Monoclinic PbSi2N4 from first principles

PbSi2N4 was derived from GeSi2N4 (Pm; itself made from Si3N4 by substitution) by replacing Ge by Pb.

Method
PBE: plane-wave DFT (VASP), gave the structure
PBE0@PBE: hybrid DFT (GPAW), at the PBE geometry
PET-MAD-S 1.6: machine-learned potential, relaxed for itself

Computing times, on virtual CPUs of a shared server
Method | k-points | One run
PBE (VASP) | 4×8×4 | not given
GLLB-SC (GPAW) | 4×8×4 | 4.3 min on 4 CPUs
PBE0@PBE (GPAW) | 2×5×2 | 3.8 min on 4 CPUs
PET-MAD-S 1.6 | n/a | under 1 s on 1 CPU
One run is the wall time to compute the 14-atom cell from scratch, at fixed geometry with those k-points, plus any analysis of its bands, orbitals and charges, which differs between methods.

Spin-orbit coupling is left out of the properties listed below, though the crystal holds Pb.

Structure
The crystal is monoclinic (Pm). Its primitive cell in extended XYZ format, in Å:
14
Lattice="7.8604 0 -0.2935 0 3.1094 0 -4.1861 0 7.3733" pbc="T T T"
N -0.06 0 5.226
N 3.535 1.555 2.387
N 4.782 0 4.721
N -1.608 1.555 7.028
N 2.367 1.555 4.844
N 1.284 0 1.592
N -1.679 1.555 3.012
N 6.109 0 -0.18
Si -1.61 0 6.032
Si 2.106 1.555 1.392
Si 4.025 1.555 4.093
Si 1.656 0 5.481
Pb -0.287 0 3.072
Pb 5.101 1.555 0.86

Si has 4 N at 1.73 to 1.85 Å; Pb has 4 N at 2.09 to 2.19 Å.

Stability
At 0 K, PET-MAD-S 1.6 finds no imaginary vibration in a supercell of 56 atoms.

Properties
Property | Method and value
Band gap (eV) | PBE gives 0.80, PBE0@PBE gives 2.59
Formation energy (eV/atom) | PBE gives −0.123, PET-MAD-S 1.6 gives −0.280
Volume per atom (Å³) | PBE gives 12.60, PET-MAD-S 1.6 gives 12.34
Bulk modulus (GPa) | PET-MAD-S 1.6 gives 151
Harmonic-mean electron mass (m_e) | PBE gives 0.370

In PBE the gap is direct; the valence edge is mainly N p. The tight-binding model GFN1-xTB disagrees on the harmonic-mean electron mass, giving 1.008 m_e.